SnGe2SiTe8 (P-4)

SnGe2SiTe8 was built from SnGe2SiSe8 (P-4; itself made from GeSe2 by substitution) by replacing Se by Te.

Method
Structure relaxed by PBEsol in our DFT code. Also run on that structure: the hybrid HSE06 (VASP) and LAK (VASP). Relaxed separately: the machine-learned potential PET-OMat-S.

Computing times, on virtual CPUs of a shared AMD EPYC server
Method | k-points | One run
PBEsol (our DFT code) | 4×4×3 | 53 s on 1 CPU
LAK (VASP) | 4×4×3 | not given
HSE06 (VASP) | 2×2×2 | not given
sX-LDA (VASP) | 2×2×2 | not given
PET-OMat-S | n/a | under 1 s on 1 CPU
One run is the wall time to compute the 12-atom cell from scratch, at fixed geometry with those k-points, plus any analysis of its bands, orbitals and charges, which differs between methods.

Spin-orbit coupling is left out of the properties listed below, though the crystal holds Te.

Structure
The crystal is tetragonal (P-4). Its primitive cell in extended XYZ format, in Å:
12
Lattice="6.0313 0 0 0 6.0313 0 0 0 10.9789" pbc="T T T"
Si 0 0 5.489
Ge 3.016 0 8.124
Ge 0 3.016 2.855
Te 4.646 1.316 1.459
Te 4.419 4.555 4.229
Te 4.716 4.646 9.52
Te 4.555 1.613 6.75
Te 1.476 4.419 6.75
Te 1.316 1.385 9.52
Te 1.613 1.476 4.229
Te 1.385 4.716 1.459
Sn 3.016 3.016 0

Si has 4 Te at 2.52 Å; Sn has 4 Te at 2.77 Å; Ge has 4 Te at 2.60 to 2.62 Å.

Properties
Property | Method and value
Band gap (eV) | PBEsol gives 0.17, HSE06 gives 0.66, LAK gives 0.45
Formation energy (eV/atom) | PBEsol gives 0.009, PET-OMat-S gives −0.053
Volume per atom (Å³) | PBEsol gives 33.28, PET-OMat-S gives 38.05
Highest TO phonon at Γ (cm⁻¹) | PBEsol gives 357, PET-OMat-S gives 357

The PBEsol gap is so narrow that the bands may be crossed or inverted.

Stability
At 0 K, PBEsol finds a vibration that is very soft or unstable.